Relaxed structures: SiN2

In SiN2, a fraction x of the N atoms was replaced by As. Every composition used one cell of 12 atoms with 8 of these sites, and the atoms and the lattice relaxed.

Si2AsN3 (P21), relaxed in PBEsol:
{"group": "P2_1", "cell": {"a": 4.362, "b": 5.819, "c": 5.431, "beta": 91.4}, "sites": [["As", "2a", 0.124, 0.394, 0.871], ["N", "2a", 0.1206, 0.0693, 0.3685], ["N", "2a", 0.3622, 0.5337, 0.3664], ["N", "2a", 0.4212, 0.8883, 0.7579], ["Si", "2a", 0.0398, 0.0117, 0.6985], ["Si", "2a", 0.4891, 0.6029, 0.6668]]}

SiAsN (P213), relaxed in PBEsol:
{"group": "P2_13", "cell": {"a": 5.239}, "sites": [["As", "4a", 0.1125, 0.6125, 0.8875], ["N", "4a", 0.0995, 0.9005, 0.4005], ["Si", "4a", 0.042, 0.042, 0.042]]}

Si4As7N (R3), relaxed in PBEsol:
{"group": "R3", "cell": {"a": 8.244, "c": 10.236}, "sites": [["As", "3a", 0, 0, 0.6007], ["As", "9b", 0.0069, 0.2624, 0.8681], ["As", "9b", 0.0887, 0.6706, 0.7936], ["N", "3a", 0, 0, 0.3939], ["Si", "3a", 0, 0, 0.9901], ["Si", "9b", 0.0715, 0.5341, 0.0101]]}
